Relaxed structures: Sb4SSeTe4

A uniaxial stress strained a sheet of Sb4SSeTe4 along a shortest lattice vector. Positive strain is tensile. The atoms and the rest of the lattice relaxed, so that the only stress is the imposed one.

A sheet of Sb4SSeTe4, relaxed in r2SCAN (VASP):
10
Lattice="0 -7.3131 0 4.1734 0 0 0 0 20.3464" pbc="T T F"
Se 2.087 -1.327 6.458
S 0 -4.806 6.747
Sb 0 -2.472 7.817
Sb 2.087 -5.967 8.109
Te 0 -7.302 10.02
Te 2.087 -3.658 10.023
Sb 0 -4.916 11.949
Sb 2.087 -1.192 12.207
Te 2.087 -6.102 13.808
Te 0 -2.479 13.842

A sheet of Sb4SSeTe4, -2% uniaxial strain along a shortest lattice vector, relaxed in r2SCAN (VASP):
10
Lattice="0 -7.3819 0 4.0904 0 0 0 0 20.3464" pbc="T T F"
Se 2.045 -1.343 6.394
S 0 -4.799 6.736
Sb 0 -2.451 7.781
Sb 2.045 -5.956 8.122
Te 0 -7.365 10.025
Te 2.045 -3.694 10.03
Sb 0 -5.001 11.955
Sb 2.045 -1.225 12.239
Te 2.045 -6.213 13.835
Te 0 -2.554 13.866

A sheet of Sb4SSeTe4, -2% uniaxial strain along a shortest lattice vector, relaxed in PBEsol (VASP):
10
Lattice="0 -7.2047 0 4.0551 0 0 0 0 20.3464" pbc="T T F"
Se 2.028 -1.176 6.517
S 0 -4.752 6.713
Sb 2.028 -5.932 8.004
Sb 0 -2.4 7.956
Te 2.028 -3.597 10.029
Te 0 -0.004 10.003
Sb 0 -4.837 12.033
Sb 2.028 -1.218 12.07
Te 2.028 -6.05 13.828
Te 0 -2.456 13.825

A sheet of Sb4SSeTe4, -1% uniaxial strain along a shortest lattice vector, relaxed in r2SCAN (VASP):
10
Lattice="0 -7.3473 0 4.1322 0 0 0 0 20.3464" pbc="T T F"
Se 2.066 -1.334 6.428
S 0 -4.803 6.741
Sb 0 -2.46 7.8
Sb 2.066 -5.961 8.115
Te 0 -7.334 10.022
Te 2.066 -3.677 10.026
Sb 0 -4.958 11.952
Sb 2.066 -1.209 12.222
Te 2.066 -6.158 13.821
Te 0 -2.517 13.853

A sheet of Sb4SSeTe4, -1% uniaxial strain along a shortest lattice vector, relaxed in PBEsol (VASP):
10
Lattice="0 -7.1826 0 4.0965 0 0 0 0 20.3464" pbc="T T F"
Se 2.048 -1.19 6.532
S 0 -4.757 6.726
Sb 2.048 -5.936 8.01
Sb 0 -2.416 7.961
Te 2.048 -3.585 10.029
Te 0 -0.003 10.003
Sb 0 -4.808 12.027
Sb 2.048 -1.201 12.064
Te 2.048 -6.005 13.816
Te 0 -2.422 13.813

A sheet of Sb4SSeTe4, +1% uniaxial strain along a shortest lattice vector, relaxed in r2SCAN (VASP):
10
Lattice="0 -7.2711 0 4.2157 0 0 0 0 20.3464" pbc="T T F"
Se 2.108 -1.306 6.496
S 0 -4.806 6.747
Sb 0 -2.488 7.842
Sb 2.108 -5.982 8.094
Te 0 -7.263 10.015
Te 2.108 -3.634 10.02
Sb 0 -4.868 11.947
Sb 2.108 -1.177 12.192
Te 2.108 -6.035 13.796
Te 0 -2.432 13.833

A sheet of Sb4SSeTe4, +1% uniaxial strain along a shortest lattice vector, relaxed in PBEsol (VASP):
10
Lattice="0 -7.1371 0 4.1793 0 0 0 0 20.3464" pbc="T T F"
Se 2.09 -1.218 6.559
S 0 -4.765 6.749
Sb 2.09 -5.942 8.02
Sb 0 -2.446 7.971
Te 2.09 -3.559 10.029
Te 0 -0.002 10.003
Sb 0 -4.75 12.014
Sb 2.09 -1.167 12.053
Te 2.09 -5.914 13.792
Te 0 -2.354 13.79

A sheet of Sb4SSeTe4, +2% uniaxial strain along a shortest lattice vector, relaxed in r2SCAN (VASP):
10
Lattice="0 -7.2195 0 4.2574 0 0 0 0 20.3464" pbc="T T F"
Se 2.129 -1.259 6.546
S 0 -4.802 6.738
Sb 0 -2.522 7.898
Sb 2.129 -6.026 8.055
Te 0 -7.205 10.008
Te 2.129 -3.596 10.025
Sb 0 -4.81 11.971
Sb 2.129 -1.167 12.142
Te 2.129 -5.954 13.785
Te 0 -2.366 13.813

A sheet of Sb4SSeTe4, +2% uniaxial strain along a shortest lattice vector, relaxed in PBEsol (VASP):
10
Lattice="0 -7.1162 0 4.2207 0 0 0 0 20.3464" pbc="T T F"
Se 2.11 -1.231 6.574
S 0 -4.769 6.762
Sb 2.11 -5.947 8.024
Sb 0 -2.461 7.978
Te 2.11 -3.548 10.03
Te 0 -0.001 10.004
Sb 0 -4.723 12.008
Sb 2.11 -1.152 12.045
Te 2.11 -5.871 13.779
Te 0 -2.321 13.777

A sheet of Sb4SSeTe4, +2% uniaxial strain along a shortest lattice vector, other dimensions held, relaxed in r2SCAN (VASP):
10
Lattice="0 -7.3116 0 4.2574 0 0 0 0 20.3464" pbc="T T F"
Se 2.129 -1.343 6.517
S 0 -4.83 6.772
Sb 0 -2.511 7.843
Sb 2.129 -6.006 8.115
Te 0 -7.293 10.014
Te 2.129 -3.664 10.025
Sb 0 -4.894 11.933
Sb 2.129 -1.172 12.185
Te 2.129 -6.067 13.773
Te 0 -2.433 13.805

A sheet of Sb4SSeTe4, +2% uniaxial strain along a shortest lattice vector, other dimensions held, relaxed in PBEsol (VASP):
10
Lattice="0 -7.1613 0 4.2207 0 0 0 0 20.3464" pbc="T T F"
Se 2.11 -1.231 6.587
S 0 -4.788 6.774
Sb 2.11 -5.973 8.03
Sb 0 -2.468 7.982
Te 2.11 -3.572 10.03
Te 0 0 10.003
Sb 0 -4.761 12.002
Sb 2.11 -1.165 12.039
Te 2.11 -5.922 13.768
Te 0 -2.347 13.765
